In2Al2SbAsP2 (Pmm2)

In2Al2SbAsP2 was derived from InAlAs2 (P-4m2; itself made from InAs by substitution) by replacing 50% of the As by P in an ordered pattern, then making a 1 + 1 superlattice of As and Sb (010) planes ({100} on the underlying tetragonal axes).

We optimised the atoms and lattice with plane-wave PBEsol in Quantum ESPRESSO, keeping the symmetry. We then ran G0W0@PBE (VASP) and TPSS (VASP) on the result. For comparison we relaxed it with the machine-learned potential PET-OMat-S.

Computing times, on virtual CPUs of a shared server
Method | k-points | One run
PBEsol (Quantum ESPRESSO) | 6×4×3 | 2 min on 4 CPUs
TPSS (VASP) | 6×4×3 | not given
HSE06@PBE (GPAW) | 4×3×2 | not given
G0W0@PBE (VASP) | 3×2×2 | not given
PET-OMat-S | n/a | under 1 s on 1 CPU
One run is the wall time to compute the 8-atom cell from scratch, at fixed geometry with those k-points, plus any analysis of its bands, orbitals and charges, which differs between methods.

The G0W0@PBE gap is rough, as its k-mesh is coarse. The formation energy's elemental references include orthorhombic P.

Property | Method and value
Band gap (eV) | PBEsol gives 0.38, G0W0@PBE gives 1.03, TPSS gives 0.55
Formation energy (eV/atom) | PBEsol gives −0.256, PET-OMat-S gives −0.292
Volume per atom (Å³) | PBEsol gives 25.37, PET-OMat-S gives 26.33
Bulk modulus (GPa) | PET-OMat-S gives 57
Harmonic-mean electron mass (m_e) | PBEsol gives 0.091, TPSS gives 0.132
Shear modulus (GPa) | PET-OMat-S gives 30

In PBEsol the gap is nearly direct in this ordered cell; the valence edge is mainly Sb p. The tight-binding model GFN1-xTB has no result, as it failed a test of convergence.

At 0 K, PBEsol finds no imaginary vibration at the zone centre.

Orthorhombic, Pmm2 (No. 25), with a = 4.134 Å, b = 8.366 Å, c = 5.869 Å
Al 2h (1/2, 0.263, 0.483)
P 2g (0, 0.259, 0.269)
Sb 1c (1/2, 0, 0.730)
As 1d (1/2, 1/2, 0.728)
In 1a (0, 0, 0.038), 1b (0, 1/2, 0.000)

Al has 1 As at 2.45, 2 P at 2.42 and 1 Sb at 2.64 Å.